Crystal record: TaSiGe2 (P-4m2)

This crystal was derived from SnSiGe2 (P-4m2; itself made from SiGe by substitution) by replacing Sn by Ta.

How was it computed?
PBEsol: plane-wave DFT (our DFT code), gave the structure
PET-MAD-S 1.6: machine-learned potential, relaxed for itself
PW91: plane-wave DFT (VASP), relaxed for itself

Computing times, on virtual CPUs of a shared Intel Xeon (Granite Rapids) server
Method | k-points | One run
PBEsol (our DFT code) | 9×9×7 | 33 s on 1 CPU
PW91 (VASP) | 9×9×7 | not given
SCAN (VASP) | 9×9×7 | not given
PET-MAD-S 1.6 | n/a | under 1 s on 1 CPU
One run is the wall time to compute the 4-atom cell from scratch, at fixed geometry with those k-points, plus any analysis of its bands, orbitals and charges, which differs between methods.

A machine-learned potential finds that this structure, once disturbed, distorts and gains at least 472 meV per atom. The density of states is a broadened average over interpolated bands, and can be 20% or more from the value at the Fermi level itself. The Fermi velocity is from interpolated bands, which at times puts it 10 to 20% too low.

Where are the atoms?
Tetragonal, P-4m2 (No. 115), with a = 3.887 Å, c = 6.085 Å
Si 1c (1/2, 1/2, 1/2)
Ge 2g (0, 1/2, 0.266)
Ta 1a (0, 0, 0)

What is known of its stability?
At 0 K, PBEsol finds it unstable, with imaginary vibration at the zone centre (down to 30i cm⁻¹). In PBEsol it is unstable against its elements.

What does the calculation predict?
Property | PBEsol | PET-MAD-S 1.6 | PW91
Formation energy (eV/atom) | 0.707 | 0.652 | 0.654
Volume per atom (Å³) | 22.98 | 23.30 | 23.90
Bulk modulus (GPa) | n/a | 74 | n/a
Density of states at E_F (states/eV per atom) | 0.75 | n/a | 0.78
Highest phonon at Γ (cm⁻¹) | 324 | 348 | n/a
Mean Fermi velocity (10⁵ m/s) | 3.4 | n/a | 3.3

It has no band gap in PBEsol, and the states at the Fermi level are mainly Ta d.